Relaxed structures: Ta3NbC4

One point defect at a time was put into Ta3NbC4: Nb vacancy; Ta-on-Nb antisite; Ta vacancy (site 2 of 2). The perfect cell has 32 atoms. Its lattice was held, and the atoms relaxed.

Ta3NbC4 (P-6m2), relaxed in r2SCAN (VASP):
{"group": "P-6m2", "cell": {"a": 3.699, "c": 8.844}, "sites": [["C", "1c", "1/3", "2/3", 0], ["C", "1d", "1/3", "2/3", 0.5], ["C", "2g", 0, 0, 0.2512], ["Nb", "1a", 0, 0, 0], ["Ta", "1b", 0, 0, 0.5], ["Ta", "2h", "1/3", "2/3", 0.2494]]}

Ta3NbC4 (P-6m2), relaxed in PBE (VASP):
{"group": "P-6m2", "cell": {"a": 3.711, "c": 8.855}, "sites": [["C", "1e", "2/3", "1/3", 0], ["C", "1f", "2/3", "1/3", 0.5], ["C", "2g", 0, 0, 0.2509], ["Nb", "1a", 0, 0, 0], ["Ta", "1b", 0, 0, 0.5], ["Ta", "2i", "2/3", "1/3", 0.2493]]}

A neutral Nb vacancy in Ta3NbC4 (P-6m2), 32-atom cell, relaxed in r2SCAN (VASP):
{"group": "P-6m2", "cell": {"a": 7.397, "c": 8.844}, "sites": [["C", "1a", 0, 0, 0], ["C", "1b", 0, 0, 0.5], ["C", "2h", "1/3", "2/3", 0.254], ["C", "3j", 0.006, 0.503, 0], ["C", "3k", 0.5075, 0.0151, 0.5], ["C", "6n", 0.3322, 0.1661, 0.2489], ["Nb", "3k", 0.3372, 0.1686, 0.5], ["Ta", "1c", "1/3", "2/3", 0], ["Ta", "2g", 0, 0, 0.2536], ["Ta", "3j", 0.3365, 0.1683, 0], ["Ta", "6n", 0.0056, 0.5028, 0.2533]]}

A neutral Nb vacancy in Ta3NbC4 (P-6m2), 32-atom cell, relaxed in PBE (VASP):
{"group": "P-6m2", "cell": {"a": 7.422, "c": 8.855}, "sites": [["C", "1a", 0, 0, 0], ["C", "1b", 0, 0, 0.5], ["C", "2h", "1/3", "2/3", 0.2545], ["C", "3j", 0.0061, 0.5031, 0], ["C", "3k", 0.5074, 0.0149, 0.5], ["C", "6n", 0.3323, 0.1662, 0.2492], ["Nb", "3k", 0.3369, 0.1685, 0.5], ["Ta", "1c", "1/3", "2/3", 0], ["Ta", "2g", 0, 0, 0.2531], ["Ta", "3j", 0.3365, 0.1682, 0], ["Ta", "6n", 0.0052, 0.5026, 0.2531]]}

A neutral Ta-on-Nb antisite in Ta3NbC4 (P-6m2), 32-atom cell, relaxed in r2SCAN (VASP):
{"group": "P-6m2", "cell": {"a": 7.397, "c": 8.844}, "sites": [["C", "1a", 0, 0, 0], ["C", "1b", 0, 0, 0.5], ["C", "2h", "1/3", "2/3", 0.25], ["C", "3j", 0.0002, 0.5001, 0], ["C", "3k", 0.0026, 0.5013, 0.5], ["C", "6n", 0.3338, 0.1669, 0.2488], ["Nb", "3k", 0.3337, 0.1669, 0.5], ["Ta", "1c", "1/3", "2/3", 0], ["Ta", "1d", "1/3", "2/3", 0.5], ["Ta", "2g", 0, 0, 0.2509], ["Ta", "3j", 0.3332, 0.1666, 0], ["Ta", "6n", 0.5, 0, 0.2504]]}

A neutral Ta-on-Nb antisite in Ta3NbC4 (P-6m2), 32-atom cell, relaxed in PBE (VASP):
{"group": "P-6m2", "cell": {"a": 7.422, "c": 8.855}, "sites": [["C", "1a", 0, 0, 0], ["C", "1b", 0, 0, 0.5], ["C", "2h", "1/3", "2/3", 0.25], ["C", "3j", 0.0002, 0.5001, 0], ["C", "3k", 0.0021, 0.5011, 0.5], ["C", "6n", 0.3337, 0.1669, 0.249], ["Nb", "3k", 0.3338, 0.1669, 0.5], ["Ta", "1c", "1/3", "2/3", 0], ["Ta", "1d", "1/3", "2/3", 0.5], ["Ta", "2g", 0, 0, 0.2509], ["Ta", "3j", 0.3332, 0.1666, 0], ["Ta", "6n", 0.5, 0.0001, 0.2504]]}

A neutral Ta vacancy (site 2 of 2) in Ta3NbC4 (P-6m2), 32-atom cell, relaxed in r2SCAN (VASP):
{"group": "P3m1", "cell": {"a": 7.397, "c": 8.844}, "sites": [["C", "1a", 0, 0, 0.0257], ["C", "1a", 0, 0, 0.5315], ["C", "1b", "1/3", "2/3", 0.2774], ["C", "1b", "1/3", "2/3", 0.7804], ["C", "3d", 0.001, 0.5005, 0.529], ["C", "3d", 0.0016, 0.5008, 0.0287], ["C", "3d", 0.3279, 0.164, 0.2772], ["C", "3d", 0.3509, 0.1754, 0.7804], ["Nb", "1b", "1/3", "2/3", 0.5304], ["Nb", "3d", 0.3271, 0.1635, 0.5316], ["Ta", "1a", 0, 0, 0.2795], ["Ta", "1b", "1/3", "2/3", 0.0269], ["Ta", "3d", 0.3277, 0.1638, 0.0253], ["Ta", "3d", 0.5016, 0.0031, 0.7779], ["Ta", "3d", 0.5016, 0.0032, 0.2799]]}

A neutral Ta vacancy (site 2 of 2) in Ta3NbC4 (P-6m2), 32-atom cell, relaxed in PBE (VASP):
{"group": "P3m1", "cell": {"a": 7.422, "c": 8.855}, "sites": [["C", "1a", 0, 0, 0.0253], ["C", "1a", 0, 0, 0.532], ["C", "1b", "1/3", "2/3", 0.2777], ["C", "1b", "1/3", "2/3", 0.78], ["C", "3d", 0.0009, 0.5005, 0.529], ["C", "3d", 0.0015, 0.5008, 0.0287], ["C", "3d", 0.3278, 0.1639, 0.2776], ["C", "3d", 0.3498, 0.1749, 0.78], ["Nb", "1b", "1/3", "2/3", 0.5301], ["Nb", "3d", 0.3275, 0.1637, 0.5314], ["Ta", "1a", 0, 0, 0.2796], ["Ta", "1b", "1/3", "2/3", 0.0274], ["Ta", "3d", 0.3281, 0.164, 0.0256], ["Ta", "3d", 0.5014, 0.0028, 0.7779], ["Ta", "3d", 0.5016, 0.0032, 0.2798]]}
